Relaxed structures: InSb3S6

Sheets with different numbers of (010) layers were taken from layered InSb3S6, stacked as in the bulk. Indices refer to the conventional cell of the ordered crystal (Cmc21). Each sheet stands free in vacuum, and its atoms and in-plane lattice relaxed.

InSb3S6 (Cmc21), relaxed in r2SCAN+D3(BJ) (our DFT code):
{"group": "Cmc2_1", "cell": {"a": 11.224, "b": 13.918, "c": 6.684}, "sites": [["In", "4a", 0, 0.2188, 0.9989], ["S", "4a", 0, 0.0547, 0.8412], ["S", "4a", 0, 0.2244, 0.3604], ["S", "8b", 0.1585, 0.4632, 0.3109], ["S", "8b", 0.1765, 0.2735, 0.8071], ["Sb", "4a", 0, 0.3863, 0.5231], ["Sb", "8b", 0.1842, 0.1177, 0.6189]]}

A sheet of InSb3S6 (Cmc21), 1 layer, unstable to distortion according to a learned potential, relaxed in HSE06+D3 (VASP):
20
Lattice="11.3136 0 0 0 6.6621 0 0 0 19.0647" pbc="T T F"
S 3.895 5.175 6.467
S 7.418 5.175 6.467
S 0 5.778 6.911
Sb 5.657 6.599 7.453
Sb 2.019 4.272 7.737
Sb 9.295 4.272 7.737
In 0 0.023 9.248
S 3.631 2.113 9.165
S 7.683 2.113 9.165
S 0 2.439 9.325
S 5.657 5.77 9.739
In 5.657 3.354 9.817
S 2.026 5.444 9.9
S 9.288 5.444 9.9
Sb 3.638 0.941 11.328
Sb 7.676 0.941 11.328
Sb 0 3.268 11.611
S 5.657 2.447 12.153
S 1.762 1.844 12.598
S 9.552 1.844 12.598

A sheet of InSb3S6 (Cmc21), 1 layer, unstable to distortion according to a learned potential, relaxed in rVV10 (our DFT code):
20
Lattice="11.5721 0 0 0 6.7007 0 0 0 19.0647" pbc="T T F"
S 3.994 5.202 6.444
S 7.578 5.202 6.444
S 0 5.827 6.903
Sb 5.786 6.672 7.436
Sb 2.094 4.278 7.739
Sb 9.478 4.278 7.739
S 3.719 2.112 9.085
S 7.853 2.112 9.085
In 0 0.019 9.276
S 0 2.477 9.289
In 5.786 3.369 9.789
S 5.786 5.827 9.776
S 2.067 5.462 9.979
S 9.505 5.462 9.979
Sb 3.692 0.927 11.326
Sb 7.88 0.927 11.326
Sb 0 3.322 11.629
S 5.786 2.477 12.162
S 1.792 1.852 12.621
S 9.78 1.852 12.621

A sheet of InSb3S6 (Cmc21), 1 layer, unstable to distortion according to a learned potential, relaxed in r2SCAN+D3(BJ) (our DFT code):
20
Lattice="11.3726 0 0 0 6.592 0 0 0 19.0647" pbc="T T F"
S 3.93 5.065 6.484
S 7.443 5.065 6.484
S 0 5.786 6.958
Sb 5.686 6.552 7.402
Sb 2.021 4.219 7.751
Sb 9.352 4.219 7.751
S 3.639 2.083 9.125
S 7.734 2.083 9.125
In 0 0.033 9.322
S 0 2.454 9.363
In 5.686 3.329 9.743
S 5.686 5.75 9.702
S 2.047 5.379 9.94
S 9.325 5.379 9.94
Sb 3.666 0.923 11.314
Sb 7.707 0.923 11.314
Sb 0 3.256 11.662
S 5.686 2.49 12.106
S 1.756 1.769 12.581
S 9.616 1.769 12.581

A sheet of InSb3S6 (Cmc21), 2 layers, relaxed in HSE06+D3 (VASP):
40
Lattice="11.2576 0 0 0 6.7073 0 0 0 26.0103" pbc="T T F"
S 3.88 5.245 6.413
S 7.377 5.245 6.413
S 0 5.749 6.798
Sb 5.629 6.637 7.466
Sb 2.023 4.27 7.645
Sb 9.234 4.27 7.645
In 0 0.019 9.107
S 3.625 2.097 9.116
S 7.633 2.097 9.116
S 0 2.426 9.171
S 5.629 5.762 9.747
In 5.629 3.34 9.813
S 1.996 5.45 9.807
S 9.261 5.45 9.807
Sb 3.578 0.887 11.271
Sb 7.679 0.887 11.271
Sb 0 3.445 11.41
S 5.629 2.353 12.126
S 1.782 2.048 12.459
S 9.475 2.048 12.459
S 1.782 5.401 13.551
S 9.475 5.401 13.551
S 5.629 5.707 13.884
Sb 0 0.091 14.601
Sb 3.578 4.241 14.74
Sb 7.679 4.241 14.74
S 1.996 2.097 16.203
S 9.261 2.097 16.203
In 5.629 6.693 16.197
S 5.629 2.408 16.264
S 0 5.779 16.839
In 0 3.373 16.903
S 3.625 5.45 16.894
S 7.633 5.45 16.894
Sb 2.023 0.917 18.366
Sb 9.234 0.917 18.366
Sb 5.629 3.283 18.544
S 0 2.395 19.212
S 3.88 1.891 19.597
S 7.377 1.891 19.597

A sheet of InSb3S6 (Cmc21), 2 layers, relaxed in rVV10 (our DFT code):
40
Lattice="11.4709 0 0 0 6.7767 0 0 0 26.0103" pbc="T T F"
S 3.96 5.335 6.439
S 7.511 5.335 6.439
S 0 5.777 6.797
Sb 5.735 6.739 7.558
Sb 2.106 4.281 7.681
Sb 9.365 4.281 7.681
In 0 0.032 9.116
S 3.701 2.096 9.149
S 7.77 2.096 9.149
S 0 2.473 9.17
In 5.735 3.346 9.92
S 2.02 5.499 9.907
S 9.451 5.499 9.907
S 5.735 5.817 9.892
Sb 3.61 0.823 11.373
Sb 7.861 0.823 11.373
Sb 0 3.577 11.466
S 5.735 2.335 12.27
S 1.834 2.141 12.554
S 9.637 2.141 12.554
S 1.834 5.53 13.456
S 9.637 5.53 13.456
S 5.735 5.723 13.741
Sb 0 0.188 14.545
Sb 3.61 4.211 14.637
Sb 7.861 4.211 14.637
S 2.02 2.111 16.103
S 9.451 2.111 16.103
S 5.735 2.429 16.118
In 5.735 6.734 16.09
S 0 5.862 16.84
In 0 3.42 16.894
S 3.701 5.484 16.861
S 7.77 5.484 16.861
Sb 2.106 0.892 18.329
Sb 9.365 0.892 18.329
Sb 5.735 3.351 18.452
S 0 2.388 19.213
S 3.96 1.946 19.571
S 7.511 1.946 19.571

A sheet of InSb3S6 (Cmc21), 2 layers, relaxed in r2SCAN+D3(BJ) (our DFT code):
40
Lattice="11.3134 0 0 0 6.6709 0 0 0 26.0103" pbc="T T F"
S 3.914 5.188 6.462
S 7.399 5.188 6.462
S 0 5.743 6.84
Sb 5.657 6.619 7.493
Sb 2.036 4.227 7.678
Sb 9.277 4.227 7.678
S 3.639 2.075 9.135
S 7.674 2.075 9.135
In 0 0.02 9.16
S 0 2.428 9.205
In 5.657 3.319 9.825
S 5.657 5.748 9.786
S 2.011 5.41 9.86
S 9.303 5.41 9.86
Sb 3.593 0.86 11.311
Sb 7.721 0.86 11.311
Sb 0 3.476 11.446
S 5.657 2.362 12.159
S 1.794 2.054 12.476
S 9.519 2.054 12.476
S 1.794 5.389 13.534
S 9.519 5.389 13.534
S 5.657 5.698 13.851
Sb 0 0.141 14.564
Sb 3.593 4.196 14.699
Sb 7.721 4.196 14.699
S 2.011 2.074 16.15
S 9.303 2.074 16.15
S 5.657 2.412 16.224
In 5.657 6.654 16.185
S 0 5.764 16.805
In 0 3.356 16.85
S 3.639 5.41 16.876
S 7.674 5.41 16.876
Sb 2.036 0.892 18.333
Sb 9.277 0.892 18.333
Sb 5.657 3.284 18.517
S 0 2.408 19.17
S 3.914 1.853 19.548
S 7.399 1.853 19.548
